Relaxed structures: Rb2LiVF6

In Rb2LiVF6, one V atom in 4 was replaced by Ti, Co or Ni. All runs used one cell of 40 atoms, in which the atoms and the lattice relaxed.

Rb2LiVF6 (Fm-3m), spin-polarized, relaxed in r2SCAN (VASP):
{"group": "Fm-3m", "cell": {"a": 8.177}, "sites": [["F", "24e", 0, 0, 0.2604], ["Li", "4a", 0, 0, 0], ["Rb", "8c", 0.25, 0.25, 0.25], ["V", "4b", 0, 0, 0.5]]}

Rb2LiVF6 (Fm-3m), spin-polarized, relaxed in PBEsol (Quantum ESPRESSO):
{"group": "Fm-3m", "cell": {"a": 8.17}, "sites": [["F", "24e", 0, 0, 0.2616], ["Li", "4a", 0, 0, 0], ["Rb", "8c", 0.25, 0.25, 0.25], ["V", "4b", 0, 0, 0.5]]}

Co substituting for V in Rb2LiVF6 (Fm-3m), 1 in 4, spin-polarized, relaxed in r2SCAN (VASP):
{"group": "Pm-3m", "cell": {"a": 8.179}, "sites": [["Co", "1b", 0.5, 0.5, 0.5], ["F", "6e", 0, 0, 0.263], ["F", "6f", 0.2527, 0.5, 0.5], ["F", "12h", 0, 0.2359, 0.5], ["Li", "1a", 0, 0, 0], ["Li", "3c", 0, 0.5, 0.5], ["Rb", "8g", 0.2551, 0.2551, 0.2551], ["V", "3d", 0, 0, 0.5]]}

Co substituting for V in Rb2LiVF6 (Fm-3m), 1 in 4, spin-polarized, relaxed in PBEsol (Quantum ESPRESSO):
{"group": "Pm-3m", "cell": {"a": 8.172}, "sites": [["Co", "1b", 0.5, 0.5, 0.5], ["F", "6e", 0, 0, 0.264], ["F", "6f", 0.2513, 0.5, 0.5], ["F", "12h", 0, 0.2341, 0.5], ["Li", "1a", 0, 0, 0], ["Li", "3c", 0, 0.5, 0.5], ["Rb", "8g", 0.2556, 0.2556, 0.2556], ["V", "3d", 0, 0, 0.5]]}

Ni substituting for V in Rb2LiVF6 (Fm-3m), 1 in 4, spin-polarized, relaxed in r2SCAN (VASP):
{"group": "Pm-3m", "cell": {"a": 8.175}, "sites": [["F", "6e", 0, 0, 0.2666], ["F", "6f", 0.2495, 0.5, 0.5], ["F", "12h", 0, 0.2357, 0.5], ["Li", "1a", 0, 0, 0], ["Li", "3c", 0, 0.5, 0.5], ["Ni", "1b", 0.5, 0.5, 0.5], ["Rb", "8g", 0.2587, 0.2587, 0.2587], ["V", "3d", 0, 0, 0.5]]}

Ni substituting for V in Rb2LiVF6 (Fm-3m), 1 in 4, spin-polarized, relaxed in PBEsol (Quantum ESPRESSO) (doubtful):
{"group": "Pm-3m", "cell": {"a": 8.17}, "sites": [["F", "6e", 0, 0, 0.2648], ["F", "6f", 0.2496, 0.5, 0.5], ["F", "12h", 0, 0.2331, 0.5], ["Li", "1a", 0, 0, 0], ["Li", "3c", 0, 0.5, 0.5], ["Ni", "1b", 0.5, 0.5, 0.5], ["Rb", "8g", 0.2576, 0.2576, 0.2576], ["V", "3d", 0, 0, 0.5]]}
